Relaxed structures: InGaAlBP4

In InGaAlBP4, every P atom was replaced by N, As or Sb. Each began in the structure of InGaAlBP4, and the atoms and the lattice relaxed within its symmetry.

InGaAlBP4 (I-4), relaxed in SCAN (VASP):
{"group": "I-4", "cell": {"a": 5.334, "c": 10.612}, "sites": [["Al", "2b", 0, 0, 0.5], ["B", "2a", 0, 0, 0], ["Ga", "2d", 0, 0.5, 0.75], ["In", "2c", 0, 0.5, 0.25], ["P", "8g", 0.2075, 0.7675, 0.8912]]}

InGaAlBP4 (I-4), relaxed in rev-vdW-DF2 (CP2K):
{"group": "I-4", "cell": {"a": 5.378, "c": 10.704}, "sites": [["Al", "2b", 0, 0, 0.5], ["B", "2a", 0, 0, 0], ["Ga", "2d", 0, 0.5, 0.75], ["In", "2c", 0, 0.5, 0.25], ["P", "8g", 0.2066, 0.7678, 0.8919]]}

InGaAlBN4 (I-4), relaxed in r2SCAN (our DFT code):
{"group": "I-4", "cell": {"a": 4.366, "c": 8.742}, "sites": [["Al", "2b", 0, 0, 0.5], ["B", "2a", 0, 0, 0], ["Ga", "2d", 0, 0.5, 0.75], ["In", "2c", 0, 0.5, 0.25], ["N", "8g", 0.2044, 0.7614, 0.8983]]}

InGaAlBN4 (I-4), relaxed in SCAN (VASP):
{"group": "I-4", "cell": {"a": 4.358, "c": 8.752}, "sites": [["Al", "2b", 0, 0, 0.5], ["B", "2a", 0, 0, 0], ["Ga", "2d", 0, 0.5, 0.75], ["In", "2c", 0, 0.5, 0.25], ["N", "8g", 0.2049, 0.7615, 0.8986]]}

InGaAlBN4 (I-4), relaxed in rev-vdW-DF2 (CP2K):
{"group": "I-4", "cell": {"a": 4.396, "c": 8.838}, "sites": [["Al", "2b", 0, 0, 0.5], ["B", "2a", 0, 0, 0], ["Ga", "2d", 0, 0.5, 0.75], ["In", "2c", 0, 0.5, 0.25], ["N", "8g", 0.2042, 0.762, 0.8995]]}

InGaAlBAs4 (I-4), relaxed in SCAN (VASP):
{"group": "I-4", "cell": {"a": 5.552, "c": 11.052}, "sites": [["Al", "2b", 0, 0, 0.5], ["As", "8g", 0.2096, 0.7668, 0.8902], ["B", "2a", 0, 0, 0], ["Ga", "2d", 0, 0.5, 0.75], ["In", "2c", 0, 0.5, 0.25]]}

InGaAlBAs4 (I-4), relaxed in rev-vdW-DF2 (CP2K):
{"group": "I-4", "cell": {"a": 5.624, "c": 11.207}, "sites": [["Al", "2b", 0, 0, 0.5], ["As", "8g", 0.2096, 0.7666, 0.8907], ["B", "2a", 0, 0, 0], ["Ga", "2d", 0, 0.5, 0.75], ["In", "2c", 0, 0.5, 0.25]]}

InGaAlBSb4 (I-4), relaxed in PBEsol (our DFT code):
{"group": "I-4", "cell": {"a": 6.011, "c": 11.917}, "sites": [["Al", "2b", 0, 0, 0.5], ["B", "2a", 0, 0, 0], ["Ga", "2d", 0, 0.5, 0.75], ["In", "2c", 0, 0.5, 0.25], ["Sb", "8g", 0.2108, 0.7677, 0.8884]]}

InGaAlBSb4 (I-4), relaxed in SCAN (VASP):
{"group": "I-4", "cell": {"a": 6.033, "c": 11.942}, "sites": [["Al", "2b", 0, 0, 0.5], ["B", "2a", 0, 0, 0], ["Ga", "2d", 0, 0.5, 0.75], ["In", "2c", 0, 0.5, 0.25], ["Sb", "8g", 0.2123, 0.767, 0.8878]]}

InGaAlBSb4 (I-4), relaxed in rev-vdW-DF2 (CP2K):
{"group": "I-4", "cell": {"a": 6.105, "c": 12.157}, "sites": [["Al", "2b", 0, 0, 0.5], ["B", "2a", 0, 0, 0], ["Ga", "2d", 0, 0.5, 0.75], ["In", "2c", 0, 0.5, 0.25], ["Sb", "8g", 0.2123, 0.767, 0.8884]]}

InGaAlBAs4 (I-4), held on the lattice of InGaAlBP4, relaxed in r2SCAN (our DFT code):
{"group": "I-4", "cell": {"a": 5.352, "c": 10.625}, "sites": [["Al", "2b", 0, 0, 0.5], ["As", "8g", 0.2089, 0.7648, 0.8908], ["B", "2a", 0, 0, 0], ["Ga", "2d", 0, 0.5, 0.75], ["In", "2c", 0, 0.5, 0.25]]}

InGaAlBAs4 (I-4), held on the lattice of InGaAlBP4, relaxed in PBEsol (our DFT code):
{"group": "I-4", "cell": {"a": 5.335, "c": 10.563}, "sites": [["Al", "2b", 0, 0, 0.5], ["As", "8g", 0.2078, 0.7657, 0.8911], ["B", "2a", 0, 0, 0], ["Ga", "2d", 0, 0.5, 0.75], ["In", "2c", 0, 0.5, 0.25]]}

InGaAlBAs4 (I-4), held on the lattice of InGaAlBP4, relaxed in SCAN (VASP):
{"group": "I-4", "cell": {"a": 5.334, "c": 10.612}, "sites": [["Al", "2b", 0, 0, 0.5], ["As", "8g", 0.209, 0.7653, 0.8908], ["B", "2a", 0, 0, 0], ["Ga", "2d", 0, 0.5, 0.75], ["In", "2c", 0, 0.5, 0.25]]}

InGaAlBAs4 (I-4), held on the lattice of InGaAlBP4, relaxed in rev-vdW-DF2 (CP2K):
{"group": "I-4", "cell": {"a": 5.378, "c": 10.704}, "sites": [["Al", "2b", 0, 0, 0.5], ["As", "8g", 0.2089, 0.7649, 0.8914], ["B", "2a", 0, 0, 0], ["Ga", "2d", 0, 0.5, 0.75], ["In", "2c", 0, 0.5, 0.25]]}
